Relaxed structures: Ca3SiO

A uniaxial stress strained Ca3SiO along [010]. Positive strain is tensile. The atoms and the rest of the lattice relaxed, so that the only stress is the imposed one.

Ca3SiO (Imma), -1.2% uniaxial strain along [010], relaxed in r2SCAN (our DFT code):
{"group": "Imma", "cell": {"a": 6.648, "b": 9.275, "c": 6.676}, "sites": [["Ca", "4e", 0, 0.25, 0.0366], ["Ca", "8g", 0.25, 0.0182, 0.75], ["O", "4a", 0, 0, 0], ["Si", "4e", 0, 0.25, 0.4995]]}

Ca3SiO (Imma), -1.2% uniaxial strain along [010], relaxed in PBEsol (our DFT code):
{"group": "Imma", "cell": {"a": 6.596, "b": 9.196, "c": 6.622}, "sites": [["Ca", "4e", 0, 0.25, 0.0355], ["Ca", "8g", 0.25, 0.0177, 0.75], ["O", "4a", 0, 0, 0], ["Si", "4e", 0, 0.25, 0.4995]]}

Ca3SiO (Imma), -1.2% uniaxial strain along [010], relaxed in r2SCAN+D4 (our DFT code):
{"group": "Imma", "cell": {"a": 6.632, "b": 9.252, "c": 6.659}, "sites": [["Ca", "4e", 0, 0.25, 0.0359], ["Ca", "8g", 0.25, 0.0178, 0.75], ["O", "4a", 0, 0, 0], ["Si", "4e", 0, 0.25, 0.4995]]}

Ca3SiO (Imma), -1.2% uniaxial strain along [010], relaxed in HSE06 (our DFT code):
{"group": "Imma", "cell": {"a": 6.657, "b": 9.287, "c": 6.683}, "sites": [["Ca", "4e", 0, 0.25, 0.0356], ["Ca", "8g", 0.25, 0.0177, 0.75], ["O", "4a", 0, 0, 0], ["Si", "4e", 0, 0.25, 0.4995]]}

Ca3SiO (Imma), -2.4% uniaxial strain along [010], relaxed in r2SCAN (our DFT code):
{"group": "Imma", "cell": {"a": 6.66, "b": 9.162, "c": 6.695}, "sites": [["Ca", "4e", 0, 0.25, 0.0386], ["Ca", "8g", 0.25, 0.0188, 0.75], ["O", "4a", 0, 0, 0], ["Si", "4e", 0, 0.25, 0.4983]]}

Ca3SiO (Imma), -2.4% uniaxial strain along [010], relaxed in PBEsol (our DFT code):
{"group": "Imma", "cell": {"a": 6.608, "b": 9.085, "c": 6.643}, "sites": [["Ca", "4e", 0, 0.25, 0.038], ["Ca", "8g", 0.25, 0.0185, 0.75], ["O", "4a", 0, 0, 0], ["Si", "4e", 0, 0.25, 0.4984]]}

Ca3SiO (Imma), -2.4% uniaxial strain along [010], relaxed in r2SCAN+D4 (our DFT code):
{"group": "Imma", "cell": {"a": 6.643, "b": 9.139, "c": 6.678}, "sites": [["Ca", "4e", 0, 0.25, 0.038], ["Ca", "8g", 0.25, 0.0185, 0.75], ["O", "4a", 0, 0, 0], ["Si", "4e", 0, 0.25, 0.4983]]}

Ca3SiO (Imma), -2.4% uniaxial strain along [010], relaxed in HSE06 (our DFT code):
{"group": "Imma", "cell": {"a": 6.67, "b": 9.174, "c": 6.702}, "sites": [["Ca", "4e", 0, 0.25, 0.0376], ["Ca", "8g", 0.25, 0.0183, 0.75], ["O", "4a", 0, 0, 0], ["Si", "4e", 0, 0.25, 0.4982]]}

Ca3SiO (Imma), -3.6% uniaxial strain along [010], relaxed in r2SCAN (our DFT code):
{"group": "Imma", "cell": {"a": 6.673, "b": 9.05, "c": 6.716}, "sites": [["Ca", "4e", 0, 0.25, 0.0407], ["Ca", "8g", 0.25, 0.0194, 0.75], ["O", "4a", 0, 0, 0], ["Si", "4e", 0, 0.25, 0.4971]]}

Ca3SiO (Imma), -3.6% uniaxial strain along [010], relaxed in PBEsol (our DFT code):
{"group": "Imma", "cell": {"a": 6.62, "b": 8.973, "c": 6.666}, "sites": [["Ca", "4e", 0, 0.25, 0.0412], ["Ca", "8g", 0.25, 0.0197, 0.75], ["O", "4a", 0, 0, 0], ["Si", "4e", 0, 0.25, 0.4971]]}

Ca3SiO (Imma), -3.6% uniaxial strain along [010], relaxed in BEEF-vdW (VASP):
{"group": "Imma", "cell": {"a": 6.724, "b": 9.127, "c": 6.786}, "sites": [["Ca", "4e", 0, 0.25, 0.0515], ["Ca", "8g", 0.25, 0.025, 0.75], ["O", "4a", 0, 0, 0], ["Si", "4e", 0, 0.25, 0.4974]]}

Ca3SiO (Imma), -3.6% uniaxial strain along [010], relaxed in r2SCAN+D4 (our DFT code):
{"group": "Imma", "cell": {"a": 6.657, "b": 9.027, "c": 6.7}, "sites": [["Ca", "4e", 0, 0.25, 0.0401], ["Ca", "8g", 0.25, 0.0191, 0.75], ["O", "4a", 0, 0, 0], ["Si", "4e", 0, 0.25, 0.4972]]}

Ca3SiO (Imma), -3.6% uniaxial strain along [010], relaxed in HSE06 (our DFT code):
{"group": "Imma", "cell": {"a": 6.68, "b": 9.061, "c": 6.726}, "sites": [["Ca", "4e", 0, 0.25, 0.0418], ["Ca", "8g", 0.25, 0.0201, 0.75], ["O", "4a", 0, 0, 0], ["Si", "4e", 0, 0.25, 0.4968]]}

Ca3SiO (Imma), -3.6% uniaxial strain along [010], other dimensions held, relaxed in r2SCAN (our DFT code):
{"group": "Imma", "cell": {"a": 6.636, "b": 9.05, "c": 6.658}, "sites": [["Ca", "4e", 0, 0.25, 0.0381], ["Ca", "8g", 0.25, 0.0183, 0.75], ["O", "4a", 0, 0, 0], ["Si", "4e", 0, 0.25, 0.4979]]}

Ca3SiO (Imma), -3.6% uniaxial strain along [010], other dimensions held, relaxed in PBEsol (our DFT code):
{"group": "Imma", "cell": {"a": 6.583, "b": 8.973, "c": 6.602}, "sites": [["Ca", "4e", 0, 0.25, 0.0383], ["Ca", "8g", 0.25, 0.0184, 0.75], ["O", "4a", 0, 0, 0], ["Si", "4e", 0, 0.25, 0.498]]}

Ca3SiO (Imma), -3.6% uniaxial strain along [010], other dimensions held, relaxed in r2SCAN+D4 (our DFT code):
{"group": "Imma", "cell": {"a": 6.62, "b": 9.027, "c": 6.642}, "sites": [["Ca", "4e", 0, 0.25, 0.0375], ["Ca", "8g", 0.25, 0.0179, 0.75], ["O", "4a", 0, 0, 0], ["Si", "4e", 0, 0.25, 0.498]]}

Ca3SiO (Imma), -3.6% uniaxial strain along [010], other dimensions held, relaxed in HSE06 (our DFT code):
{"group": "Imma", "cell": {"a": 6.645, "b": 9.061, "c": 6.666}, "sites": [["Ca", "4e", 0, 0.25, 0.0393], ["Ca", "8g", 0.25, 0.019, 0.75], ["O", "4a", 0, 0, 0], ["Si", "4e", 0, 0.25, 0.4977]]}
